Relaxed structures: Cr5B3

A uniaxial stress strained Cr5B3 along [001]. Positive strain is tensile. The atoms and the rest of the lattice relaxed, so that the only stress is the imposed one.

Cr5B3 (I4/mcm), relaxed in PBE (VASP):
{"group": "I4/mcm", "cell": {"a": 5.434, "c": 9.94}, "sites": [["B", "4a", 0, 0, 0.25], ["B", "8h", 0.1179, 0.3821, 0], ["Cr", "4c", 0, 0, 0], ["Cr", "16l", 0.1712, 0.3288, 0.3539]]}

Cr5B3 (I4/mcm), -1.2% uniaxial strain along [001], relaxed in PBE (VASP):
{"group": "I4/mcm", "cell": {"a": 5.45, "c": 9.82}, "sites": [["B", "4a", 0, 0, 0.25], ["B", "8h", 0.1179, 0.3821, 0], ["Cr", "4c", 0, 0, 0], ["Cr", "16l", 0.1711, 0.3289, 0.3539]]}

Cr5B3 (I4/mcm), -2.4% uniaxial strain along [001], relaxed in PBE (VASP):
{"group": "I4/mcm", "cell": {"a": 5.466, "c": 9.701}, "sites": [["B", "4a", 0, 0, 0.25], ["B", "8h", 0.118, 0.382, 0], ["Cr", "4c", 0, 0, 0], ["Cr", "16l", 0.171, 0.329, 0.3538]]}

Cr5B3 (I4/mcm), -3.6% uniaxial strain along [001], relaxed in PBE (VASP):
{"group": "I4/mcm", "cell": {"a": 5.483, "c": 9.582}, "sites": [["B", "4a", 0, 0, 0.25], ["B", "8h", 0.1182, 0.3818, 0], ["Cr", "4c", 0, 0, 0], ["Cr", "16l", 0.1709, 0.3291, 0.3538]]}

Cr5B3 (I4/mcm), -3.6% uniaxial strain along [001], other dimensions held, relaxed in PBE (VASP):
{"group": "I4/mcm", "cell": {"a": 5.434, "c": 9.582}, "sites": [["B", "4a", 0, 0, 0.25], ["B", "8h", 0.1184, 0.3816, 0], ["Cr", "4c", 0, 0, 0], ["Cr", "16l", 0.1706, 0.3294, 0.3536]]}
